Relaxed structures: HfCo2Ga

One point defect at a time was put into HfCo2Ga: Co-on-Ga antisite; Hf-on-Ga antisite; Co-on-Hf antisite. The perfect cell has 32 atoms. Its lattice was held, and the atoms relaxed.

HfCo2Ga (Fm-3m), spin-polarized, relaxed in LDA (our DFT code):
{"group": "Fm-3m", "cell": {"a": 5.882}, "sites": [["Co", "8c", 0.25, 0.25, 0.25], ["Ga", "4b", 0, 0, 0.5], ["Hf", "4a", 0, 0, 0]]}

HfCo2Ga (Fm-3m), spin-polarized, relaxed in r2SCAN+rVV10 (our DFT code):
{"group": "Fm-3m", "cell": {"a": 5.967}, "sites": [["Co", "8c", 0.25, 0.25, 0.25], ["Ga", "4b", 0, 0, 0.5], ["Hf", "4a", 0, 0, 0]]}

A neutral Co-on-Ga antisite in HfCo2Ga (Fm-3m), 32-atom cell, spin-polarized, relaxed in r2SCAN (our DFT code):
{"group": "Fm-3m", "cell": {"a": 11.974}, "sites": [["Co", "4b", 0, 0, 0.5], ["Co", "32f", 0.1218, 0.1218, 0.3782], ["Co", "32f", 0.1255, 0.1255, 0.1255], ["Ga", "4a", 0, 0, 0], ["Ga", "24d", 0, 0.25, 0.25], ["Hf", "8c", 0.25, 0.25, 0.25], ["Hf", "24e", 0, 0, 0.2473]]}

A neutral Co-on-Ga antisite in HfCo2Ga (Fm-3m), 32-atom cell, spin-polarized, relaxed in PBEsol (VASP):
{"group": "Fm-3m", "cell": {"a": 11.878}, "sites": [["Co", "4b", 0, 0, 0.5], ["Co", "32f", 0.1248, 0.1248, 0.3752], ["Co", "32f", 0.1251, 0.1251, 0.1251], ["Ga", "4a", 0, 0, 0], ["Ga", "24d", 0, 0.25, 0.25], ["Hf", "8c", 0.25, 0.25, 0.25], ["Hf", "24e", 0, 0, 0.2521]]}

A neutral Co-on-Ga antisite in HfCo2Ga (Fm-3m), 32-atom cell, spin-polarized, relaxed in LDA (our DFT code) (doubtful):
{"group": "Fm-3m", "cell": {"a": 11.765}, "sites": [["Co", "4b", 0, 0, 0.5], ["Co", "32f", 0.1247, 0.1247, 0.1247], ["Co", "32f", 0.1259, 0.1259, 0.3741], ["Ga", "4a", 0, 0, 0], ["Ga", "24d", 0, 0.25, 0.25], ["Hf", "8c", 0.25, 0.25, 0.25], ["Hf", "24e", 0, 0, 0.2539]]}

A neutral Hf-on-Ga antisite in HfCo2Ga (Fm-3m), 32-atom cell, spin-polarized, relaxed in r2SCAN (our DFT code):
{"group": "Fm-3m", "cell": {"a": 11.974}, "sites": [["Co", "32f", 0.1248, 0.1248, 0.3752], ["Co", "32f", 0.126, 0.126, 0.126], ["Ga", "4a", 0, 0, 0], ["Ga", "24d", 0, 0.25, 0.25], ["Hf", "4b", 0, 0, 0.5], ["Hf", "8c", 0.25, 0.25, 0.25], ["Hf", "24e", 0, 0, 0.2446]]}

A neutral Hf-on-Ga antisite in HfCo2Ga (Fm-3m), 32-atom cell, spin-polarized, relaxed in PBEsol (VASP):
{"group": "Fm-3m", "cell": {"a": 11.878}, "sites": [["Co", "32f", 0.1247, 0.1247, 0.3753], ["Co", "32f", 0.126, 0.126, 0.126], ["Ga", "4a", 0, 0, 0], ["Ga", "24d", 0, 0.25, 0.25], ["Hf", "4b", 0, 0, 0.5], ["Hf", "8c", 0.25, 0.25, 0.25], ["Hf", "24e", 0, 0, 0.2447]]}

A neutral Hf-on-Ga antisite in HfCo2Ga (Fm-3m), 32-atom cell, spin-polarized, relaxed in LDA (our DFT code) (doubtful):
{"group": "Fm-3m", "cell": {"a": 11.765}, "sites": [["Co", "32f", 0.1246, 0.1246, 0.3754], ["Co", "32f", 0.1259, 0.1259, 0.1259], ["Ga", "4a", 0, 0, 0], ["Ga", "24d", 0, 0.25, 0.25], ["Hf", "4b", 0, 0, 0.5], ["Hf", "8c", 0.25, 0.25, 0.25], ["Hf", "24e", 0, 0, 0.2447]]}

A neutral Co-on-Hf antisite in HfCo2Ga (Fm-3m), 32-atom cell, spin-polarized, relaxed in r2SCAN (our DFT code):
{"group": "Fm-3m", "cell": {"a": 11.974}, "sites": [["Co", "4a", 0, 0, 0], ["Co", "32f", 0.1189, 0.1189, 0.1189], ["Co", "32f", 0.1245, 0.1245, 0.3755], ["Ga", "8c", 0.25, 0.25, 0.25], ["Ga", "24e", 0, 0, 0.2506], ["Hf", "4b", 0, 0, 0.5], ["Hf", "24d", 0, 0.25, 0.25]]}

A neutral Co-on-Hf antisite in HfCo2Ga (Fm-3m), 32-atom cell, spin-polarized, relaxed in PBEsol (VASP):
{"group": "Fm-3m", "cell": {"a": 11.878}, "sites": [["Co", "4a", 0, 0, 0], ["Co", "32f", 0.1198, 0.1198, 0.1198], ["Co", "32f", 0.1243, 0.1243, 0.3757], ["Ga", "8c", 0.25, 0.25, 0.25], ["Ga", "24e", 0, 0, 0.2482], ["Hf", "4b", 0, 0, 0.5], ["Hf", "24d", 0, 0.25, 0.25]]}

A neutral Co-on-Hf antisite in HfCo2Ga (Fm-3m), 32-atom cell, spin-polarized, relaxed in LDA (our DFT code) (doubtful):
{"group": "Fm-3m", "cell": {"a": 11.765}, "sites": [["Co", "4a", 0, 0, 0], ["Co", "32f", 0.1197, 0.1197, 0.1197], ["Co", "32f", 0.1244, 0.1244, 0.3756], ["Ga", "8c", 0.25, 0.25, 0.25], ["Ga", "24e", 0, 0, 0.2469], ["Hf", "4b", 0, 0, 0.5], ["Hf", "24d", 0, 0.25, 0.25]]}

A neutral Co-on-Hf antisite in HfCo2Ga (Fm-3m), 32-atom cell, spin-polarized, relaxed in r2SCAN+rVV10 (our DFT code):
{"group": "Fm-3m", "cell": {"a": 11.934}, "sites": [["Co", "4a", 0, 0, 0], ["Co", "32f", 0.1189, 0.1189, 0.1189], ["Co", "32f", 0.1245, 0.1245, 0.3755], ["Ga", "8c", 0.25, 0.25, 0.25], ["Ga", "24e", 0, 0, 0.2505], ["Hf", "4b", 0, 0, 0.5], ["Hf", "24d", 0, 0.25, 0.25]]}
